Computed properties of Ru2IrCuAl4 (Pmmm)

Ru2IrCuAl4 was derived from Ru2CoCuAl4 (Pmmm; itself made from RuAl by substitution) by replacing Co by Ir.

How was it computed?
The geometry is from PBE (GPAW, 650 eV cutoff) under symmetry constraints. Values from the machine-learned potential MACE-MPA-0 follow a separate relaxation.

Computing times, on virtual CPUs of a shared server
Method | k-points | One run
PBE (GPAW) | 13×10×5 | 2 min on 8 CPUs
r2SCAN (VASP) | 13×10×5 | not given
MACE-MPA-0 | n/a | under 1 s on 1 CPU
One run is the wall time to compute the 8-atom cell from scratch, at fixed geometry with those k-points, plus any analysis of its bands, orbitals and charges, which differs between methods.

The density of states is a broadened average over interpolated bands, and can be 20% or more from the value at the Fermi level itself.

Where are the atoms?
Orthorhombic, Pmmm (No. 47), with a = 3.046 Å, b = 4.210 Å, c = 8.443 Å
Al 1a (0, 0, 0), 2r (0, 1/2, 0.253), 1c (0, 0, 1/2)
Ir 1h (1/2, 1/2, 1/2)
Cu 1f (1/2, 1/2, 0)
Ru 2s (1/2, 0, 0.242)

What does the calculation predict?
Property | Method and value
Formation energy (eV/atom) | PBE gives −0.668, MACE-MPA-0 gives −0.704
Volume per atom (Å³) | PBE gives 13.54, MACE-MPA-0 gives 13.45
Bulk modulus (GPa) | MACE-MPA-0 gives 195
Density of states at E_F (states/eV per atom) | PBE gives 0.29

It has no band gap in PBE.

What is known of its stability?
At 0 K, MACE-MPA-0 finds no imaginary vibration in a supercell of 64 atoms.